Relaxed structures: Ge3Si2C

Shear strain was applied to Ge3Si2C between [11-20] and [0001]. The strain is the decrease of the right angle between them, in hundredths of a radian. Indices refer to the conventional cell of the ordered crystal (P3m1). Only the atoms relaxed in the strained cells.

Ge3Si2C (P3m1), relaxed in r2SCAN:
{"group": "P3m1", "cell": {"a": 3.688, "c": 9.178}, "sites": [["C", "1a", 0, 0, 0.1662], ["Ge", "1a", 0, 0, 0.3846], ["Ge", "1b", "1/3", "2/3", 0.4921], ["Ge", "1c", "2/3", "1/3", 0.8486], ["Si", "1b", "1/3", "2/3", 0.7503], ["Si", "1c", "2/3", "1/3", 0.1083]]}

Ge3Si2C (P3m1), relaxed in PBEsol:
{"group": "P3m1", "cell": {"a": 3.667, "c": 9.203}, "sites": [["C", "1a", 0, 0, 0.1646], ["Ge", "1a", 0, 0, 0.382], ["Ge", "1b", "1/3", "2/3", 0.4931], ["Ge", "1c", "2/3", "1/3", 0.8505], ["Si", "1b", "1/3", "2/3", 0.7502], ["Si", "1c", "2/3", "1/3", 0.1096]]}

Ge3Si2C (P3m1), +1.5% shear strain between [11-20] and [0001], relaxed in r2SCAN:
6
Lattice="1.8437 0.0137 3.1934 1.8437 0.0137 -3.1934 0.0695 9.1786 0" pbc="T T T"
Si 1.848 1.008 -1.065
Ge 1.902 7.803 -1.064
Ge 3.714 4.544 0
Si 0.06 6.886 0
C 1.858 1.539 1.064
Ge 1.871 3.543 1.065

Ge3Si2C (P3m1), +1.5% shear strain between [11-20] and [0001], relaxed in PBEsol:
6
Lattice="1.8335 0.0137 3.1756 1.8335 0.0137 -3.1756 0.0691 9.2031 0" pbc="T T T"
Si 1.838 1.022 -1.059
Ge 1.892 7.841 -1.059
Ge 3.691 4.565 0
Si 0.062 6.904 0
C 1.847 1.529 1.058
Ge 1.86 3.529 1.059

Ge3Si2C (P3m1), +3% shear strain between [11-20] and [0001], relaxed in r2SCAN:
6
Lattice="1.8437 0.0274 3.1934 1.8437 0.0274 -3.1934 0.1391 9.1786 0" pbc="T T T"
Si 1.853 1.021 -1.065
Ge 1.959 7.817 -1.064
Ge 3.741 4.572 0
Si 0.12 6.887 0.001
C 1.873 1.553 1.063
Ge 1.899 3.557 1.065

Ge3Si2C (P3m1), +3% shear strain between [11-20] and [0001], relaxed in PBEsol:
6
Lattice="1.8335 0.0275 3.1756 1.8335 0.0275 -3.1756 0.1383 9.2031 0" pbc="T T T"
Si 1.844 1.035 -1.06
Ge 1.951 7.855 -1.059
Ge 3.715 4.594 0.002
Si 0.123 6.904 0
C 1.861 1.543 1.057
Ge 1.886 3.543 1.06

Ge3Si2C (P3m1), +4.5% shear strain between [11-20] and [0001], relaxed in r2SCAN:
6
Lattice="1.8437 0.0411 3.1934 1.8437 0.0411 -3.1934 0.2086 9.1786 0" pbc="T T T"
Si 1.858 1.034 -1.066
Ge 2.016 7.83 -1.064
Ge 3.767 4.601 0.001
Si 0.179 6.887 0.001
C 1.889 1.566 1.061
Ge 1.927 3.57 1.066

Ge3Si2C (P3m1), +4.5% shear strain between [11-20] and [0001], relaxed in PBEsol:
6
Lattice="1.8335 0.0412 3.1756 1.8335 0.0412 -3.1756 0.2074 9.2031 0" pbc="T T T"
Si 1.851 1.048 -1.061
Ge 2.011 7.868 -1.058
Ge 3.737 4.622 0.003
Si 0.186 6.903 0
C 1.876 1.557 1.055
Ge 1.91 3.557 1.061
